Ce2MnCuSi4 (Amm2)

Ce2MnCuSi4 was built from La2NiCuSi4 (Amm2) by replacing Ni by Mn, then replacing La by Ce.

Method
Structure relaxed by PBEsol in the program VASP. Also run on that structure: PBEsol+SOC (VASP) and r2SCAN (GPAW). Relaxed separately: the machine-learned potential PET-OMat-S.

Computing times, on virtual CPUs of a shared Intel Xeon server
Method | k-points | One run
PBEsol (VASP) | 9×9×9 | not given
PBEsol+SOC (VASP) | 9×9×9 | not given
r2SCAN (GPAW) | 9×9×9 | 39 min on 8 CPUs
MS-B86bl (VASP) | 9×9×9 | not given
PET-OMat-S | n/a | under 1 s on 1 CPU
One run is the wall time to compute the 8-atom cell from scratch, at fixed geometry with those k-points, plus any analysis of its bands, orbitals and charges, which differs between methods.

The formation energy's elemental references include antiferromagnetic fcc Mn. PBEsol: Without U the 4f levels lie too near the Fermi level. The density of states is a broadened average over interpolated bands, and can be 20% or more from the value at the Fermi level itself. The spins were started parallel, and another order may lie lower.

Structure
The crystal is orthorhombic, Amm2 (No. 38), with a = 4.034 Å, b = 4.037 Å, c = 16.651 Å. Its sites are Si 2a (0, 0, 0.3568), 2a (0, 0, 0.6482), 2b (1/2, 0, 0.5725), 2b (1/2, 0, 0.8570); Mn 2a (0, 0, 0.7855); Cu 2b (1/2, 0, 0.4354); Ce 2a (0, 0, 0.9984), 2b (1/2, 0, 0.2144).

Properties
Property | Method and value
Formation energy (eV/atom) | PBEsol gives −0.592, PET-OMat-S gives −0.570
Spin moment per atom (μB) | PBEsol gives 0.16, PBEsol+SOC gives 0.15, r2SCAN gives 0.27
Volume per atom (Å³) | PBEsol gives 16.95, PET-OMat-S gives 17.59
Bulk modulus (GPa) | PET-OMat-S gives 98
Density of states at E_F (states/eV per atom) | PBEsol gives 1.32, PBEsol+SOC gives 1.43, r2SCAN gives 1.26

It has no band gap in PBEsol, and the states at the Fermi level are mainly Ce f.

Stability
At 0 K, PET-OMat-S finds no imaginary vibration in a supercell of 32 atoms.